Relaxed structures: BaCaSi

Films of BaCaSi with (010) faces were cut to different thicknesses. Each has the bulk's composition, and bare surfaces. The in-plane lattice was held at the bulk's, and all atoms relaxed.

BaCaSi (Pnma), relaxed in r2SCAN+D3(BJ)-ATM:
{"group": "Pnma", "cell": {"a": 8.525, "b": 5.052, "c": 9.059}, "sites": [["Ba", "4c", 0.0266, 0.25, 0.8233], ["Ca", "4c", 0.1421, 0.25, 0.4242], ["Si", "4c", 0.2174, 0.75, 0.6072]]}

The (010) surface of BaCaSi (Pnma), 5.0 Å film, relaxed in r2SCAN:
12
Lattice="9.1167 0 0 0 8.5716 0 0 0 15.5006" pbc="T T F"
Ba 8.08 0.593 6.071
Ba 5.595 4.879 6.071
Ca 3.385 0.716 6.646
Ca 1.173 5.002 6.646
Si 5.736 2.041 7.746
Si 7.939 6.326 7.746
Si 1.178 2.245 7.755
Si 3.381 6.531 7.755
Ca 7.944 3.569 8.855
Ca 5.731 7.855 8.855
Ba 3.522 3.692 9.43
Ba 1.037 7.978 9.43

The (010) surface of BaCaSi (Pnma), 5.0 Å film, relaxed in PBEsol:
12
Lattice="8.9961 0 0 0 8.4479 0 0 0 15.5006" pbc="T T F"
Ba 7.963 0.584 6.088
Ba 5.532 4.808 6.088
Ca 3.345 0.697 6.621
Ca 1.153 4.921 6.621
Si 5.658 2.02 7.746
Si 7.837 6.244 7.746
Si 1.16 2.204 7.755
Si 3.339 6.428 7.755
Ca 7.843 3.527 8.88
Ca 5.652 7.751 8.88
Ba 3.465 3.64 9.412
Ba 1.033 7.864 9.412

The (010) surface of BaCaSi (Pnma), 5.0 Å film, relaxed in r2SCAN+D3(BJ)-ATM:
12
Lattice="9.0586 0 0 0 8.5254 0 0 0 15.5006" pbc="T T F"
Ba 8.03 0.589 6.06
Ba 5.558 4.851 6.06
Ca 3.363 0.707 6.635
Ca 1.166 4.97 6.635
Si 5.699 2.033 7.743
Si 7.889 6.296 7.743
Si 1.169 2.23 7.758
Si 3.36 6.492 7.758
Ca 7.892 3.556 8.866
Ca 5.695 7.819 8.866
Ba 3.5 3.674 9.44
Ba 1.029 7.937 9.44

The (010) surface of BaCaSi (Pnma), 7.5 Å film, relaxed in r2SCAN:
18
Lattice="9.1167 0 0 0 8.5716 0 0 0 18.0013" pbc="T T F"
Ca 3.161 0.934 5.918
Ca 1.398 5.22 5.918
Ba 7.463 0.301 6.633
Si 0.814 2.464 6.577
Ba 6.212 4.587 6.633
Si 3.744 6.75 6.577
Si 5.737 2.078 9.001
Ca 8.571 3.368 9.001
Ba 3.021 3.891 9.001
Si 7.938 6.364 9.001
Ca 5.104 7.654 9.001
Ba 1.538 8.176 9.001
Ba 7.463 0.301 11.368
Si 0.814 2.464 11.424
Ba 6.212 4.587 11.368
Si 3.744 6.75 11.424
Ca 3.161 0.934 12.083
Ca 1.398 5.22 12.083

The (010) surface of BaCaSi (Pnma), 7.5 Å film, relaxed in PBEsol:
18
Lattice="8.9961 0 0 0 8.4479 0 0 0 18.0013" pbc="T T F"
Ca 3.196 0.969 6.017
Ca 1.302 5.193 6.017
Si 0.803 2.42 6.61
Si 3.695 6.644 6.61
Ba 7.381 0.268 6.662
Ba 6.113 4.492 6.662
Si 5.627 2.031 9.001
Ca 8.444 3.287 9.001
Ba 2.964 3.861 9.001
Si 7.867 6.255 9.001
Ca 5.05 7.511 9.001
Ba 1.534 8.085 9.001
Ba 7.381 0.268 11.339
Ba 6.113 4.492 11.339
Si 0.803 2.42 11.391
Si 3.695 6.644 11.391
Ca 3.196 0.969 11.984
Ca 1.302 5.193 11.984

The (010) surface of BaCaSi (Pnma), 7.5 Å film, relaxed in r2SCAN+D3(BJ)-ATM:
18
Lattice="9.0586 0 0 0 8.5254 0 0 0 18.0013" pbc="T T F"
Ca 3.164 0.959 5.953
Ca 1.365 5.222 5.953
Ba 7.403 0.27 6.625
Si 0.786 2.455 6.571
Ba 6.185 4.532 6.625
Si 3.743 6.718 6.571
Si 5.659 2.048 9.001
Ca 8.496 3.318 9.001
Ba 2.986 3.91 9.001
Si 7.929 6.31 9.001
Ca 5.092 7.581 9.001
Ba 1.544 8.173 9.001
Ba 7.403 0.27 11.377
Si 0.786 2.455 11.43
Ba 6.185 4.532 11.377
Si 3.743 6.718 11.43
Ca 3.164 0.959 12.048
Ca 1.365 5.222 12.048

The (010) surface of BaCaSi (Pnma), 10.0 Å film, relaxed in r2SCAN:
24
Lattice="9.1167 0 0 0 8.5716 0 0 0 20.5019" pbc="T T F"
Ca 3.46 0.847 6.329
Ca 1.098 5.133 6.329
Ba 7.583 0.124 6.495
Ba 6.092 4.41 6.495
Si 0.917 2.234 6.815
Si 3.642 6.52 6.815
Si 5.514 1.8 8.692
Si 8.161 6.086 8.692
Ca 8.391 3.071 9.035
Ba 2.984 3.915 9.029
Ca 5.284 7.356 9.035
Ba 1.574 8.201 9.029
Ba 7.543 0.371 11.473
Ca 3.833 1.215 11.467
Ba 6.132 4.656 11.473
Ca 0.725 5.501 11.467
Si 0.956 2.485 11.81
Si 3.602 6.771 11.81
Si 5.475 2.051 13.687
Si 8.2 6.337 13.687
Ba 3.024 4.161 14.007
Ba 1.534 8.447 14.007
Ca 8.018 3.439 14.173
Ca 5.657 7.725 14.173

The (010) surface of BaCaSi (Pnma), 10.0 Å film, relaxed in PBEsol:
24
Lattice="8.9961 0 0 0 8.4479 0 0 0 20.5019" pbc="T T F"
Ca 3.436 0.852 6.379
Ca 1.062 5.076 6.379
Ba 7.461 0.102 6.549
Ba 6.034 4.326 6.549
Si 0.894 2.191 6.864
Si 3.604 6.415 6.864
Si 5.442 1.773 8.707
Si 8.052 5.997 8.707
Ba 2.951 3.866 9.038
Ba 1.547 8.09 9.038
Ca 8.279 3.009 9.078
Ca 5.216 7.233 9.078
Ca 3.781 1.215 11.423
Ca 0.718 5.439 11.423
Ba 7.449 0.357 11.464
Ba 6.045 4.581 11.464
Si 0.944 2.451 11.795
Si 3.554 6.675 11.795
Si 5.392 2.033 13.638
Si 8.102 6.257 13.638
Ba 2.962 4.122 13.953
Ba 1.536 8.346 13.953
Ca 7.934 3.372 14.123
Ca 5.56 7.596 14.123

The (010) surface of BaCaSi (Pnma), 10.0 Å film, relaxed in r2SCAN+D3(BJ)-ATM:
24
Lattice="9.0586 0 0 0 8.5254 0 0 0 20.5019" pbc="T T F"
Ca 3.429 0.86 6.327
Ca 1.101 5.123 6.327
Ba 7.505 0.106 6.503
Ba 6.083 4.369 6.503
Si 0.885 2.232 6.807
Si 3.644 6.495 6.807
Si 5.469 1.792 8.708
Si 8.119 6.054 8.708
Ba 2.961 3.913 9.026
Ba 1.568 8.176 9.026
Ca 8.333 3.044 9.052
Ca 5.255 7.306 9.052
Ba 7.49 0.35 11.476
Ca 3.804 1.219 11.45
Ba 6.098 4.613 11.476
Ca 0.725 5.482 11.45
Si 0.939 2.471 11.793
Si 3.59 6.734 11.793
Si 5.414 2.031 13.695
Si 8.174 6.293 13.695
Ba 2.976 4.156 13.999
Ba 1.553 8.419 13.999
Ca 7.958 3.402 14.175
Ca 5.63 7.665 14.175

The (010) surface of BaCaSi (Pnma), 12.5 Å film, relaxed in r2SCAN:
30
Lattice="9.1167 0 0 0 8.5716 0 0 0 23.0025" pbc="T T F"
Ca 3.338 0.981 6.136
Ca 1.22 5.267 6.136
Ba 7.481 0.222 6.541
Ba 6.194 4.508 6.541
Si 0.824 2.401 6.623
Si 3.734 6.686 6.623
Si 5.543 1.935 8.85
Ba 2.968 4.041 8.947
Si 8.132 6.221 8.85
Ba 1.59 8.327 8.947
Ca 8.45 3.165 8.998
Ca 5.225 7.45 8.998
Ba 7.533 0.338 11.501
Ca 3.828 1.265 11.501
Si 0.983 2.5 11.501
Ba 6.142 4.624 11.501
Ca 0.73 5.551 11.501
Si 3.575 6.786 11.501
Ca 8.45 3.165 14.004
Ca 5.225 7.45 14.004
Ba 2.968 4.041 14.056
Ba 1.59 8.327 14.056
Si 5.543 1.935 14.152
Si 8.132 6.221 14.152
Si 0.824 2.401 16.379
Si 3.734 6.686 16.379
Ba 7.481 0.222 16.461
Ba 6.194 4.508 16.461
Ca 3.338 0.981 16.867
Ca 1.22 5.267 16.867

The (010) surface of BaCaSi (Pnma), 12.5 Å film, relaxed in PBEsol:
30
Lattice="8.9961 0 0 0 8.4479 0 0 0 23.0025" pbc="T T F"
Ca 3.344 1.001 6.243
Ca 1.154 5.225 6.243
Ba 7.383 0.206 6.606
Ba 6.111 4.43 6.606
Si 0.815 2.362 6.702
Si 3.683 6.586 6.702
Si 5.466 1.905 8.869
Si 8.028 6.129 8.869
Ca 8.327 3.105 9.049
Ba 2.925 3.989 8.982
Ca 5.167 7.329 9.049
Ba 1.573 8.213 8.982
Ba 7.462 0.326 11.501
Ca 3.79 1.249 11.501
Si 0.989 2.455 11.501
Ba 6.032 4.55 11.501
Ca 0.708 5.473 11.501
Si 3.509 6.678 11.501
Ca 8.327 3.105 13.954
Ba 2.925 3.989 14.02
Ca 5.167 7.329 13.954
Ba 1.573 8.213 14.02
Si 5.466 1.905 14.133
Si 8.028 6.129 14.133
Si 0.815 2.362 16.3
Si 3.683 6.586 16.3
Ba 7.383 0.206 16.397
Ba 6.111 4.43 16.397
Ca 3.344 1.001 16.759
Ca 1.154 5.225 16.759

The (010) surface of BaCaSi (Pnma), 12.5 Å film, relaxed in r2SCAN+D3(BJ)-ATM:
30
Lattice="9.0586 0 0 0 8.5254 0 0 0 23.0025" pbc="T T F"
Ca 3.316 0.994 6.153
Ca 1.213 5.257 6.153
Ba 7.413 0.202 6.548
Ba 6.174 4.465 6.548
Si 0.797 2.396 6.628
Si 3.733 6.659 6.628
Si 5.496 1.921 8.862
Si 8.091 6.184 8.862
Ca 8.386 3.137 9.015
Ba 2.943 4.034 8.955
Ca 5.202 7.4 9.015
Ba 1.587 8.296 8.955
Ba 7.49 0.32 11.501
Ca 3.804 1.262 11.501
Si 0.977 2.481 11.501
Ba 6.098 4.583 11.501
Ca 0.725 5.525 11.501
Si 3.553 6.743 11.501
Ca 8.386 3.137 13.988
Ba 2.943 4.034 14.047
Ca 5.202 7.4 13.988
Ba 1.587 8.296 14.047
Si 5.496 1.921 14.14
Si 8.091 6.184 14.14
Si 0.797 2.396 16.375
Si 3.733 6.659 16.375
Ba 7.413 0.202 16.454
Ba 6.174 4.465 16.454
Ca 3.316 0.994 16.85
Ca 1.213 5.257 16.85
